Relaxed structures: VFeSb

In VFeSb, a fraction x of the Sb atoms was replaced by Bi. Every composition used one cell of 12 atoms with 4 of these sites, and the atoms and the lattice relaxed.

V4Fe4BiSb3 (P-43m), relaxed in PBEsol:
{"group": "P-43m", "cell": {"a": 5.755}, "sites": [["Bi", "1b", 0.5, 0.5, 0.5], ["Fe", "4e", 0.2467, 0.2467, 0.2467], ["Sb", "3d", 0, 0, 0.5], ["V", "1a", 0, 0, 0], ["V", "3c", 0, 0.5, 0.5]]}

V2Fe2BiSb (P-4m2), relaxed in r2SCAN:
{"group": "P-4m2", "cell": {"a": 4.115, "c": 5.824}, "sites": [["Bi", "1d", 0, 0, 0.5], ["Fe", "2g", 0, 0.5, 0.7567], ["Sb", "1b", 0.5, 0.5, 0], ["V", "1a", 0, 0, 0], ["V", "1c", 0.5, 0.5, 0.5]]}

V2Fe2BiSb (P-4m2), relaxed in PBEsol:
{"group": "P-4m2", "cell": {"a": 4.092, "c": 5.792}, "sites": [["Bi", "1d", 0, 0, 0.5], ["Fe", "2g", 0, 0.5, 0.7568], ["Sb", "1b", 0.5, 0.5, 0], ["V", "1a", 0, 0, 0], ["V", "1c", 0.5, 0.5, 0.5]]}

V4Fe4Bi3Sb (P-43m), relaxed in PBEsol:
{"group": "P-43m", "cell": {"a": 5.823}, "sites": [["Bi", "3c", 0, 0.5, 0.5], ["Fe", "4e", 0.2465, 0.2465, 0.7535], ["Sb", "1a", 0, 0, 0], ["V", "1b", 0.5, 0.5, 0.5], ["V", "3d", 0, 0, 0.5]]}

VFeBi (F-43m), relaxed in r2SCAN:
{"group": "F-43m", "cell": {"a": 5.891}, "sites": [["Bi", "4b", 0, 0, 0.5], ["Fe", "4c", 0.25, 0.25, 0.25], ["V", "4a", 0, 0, 0]]}
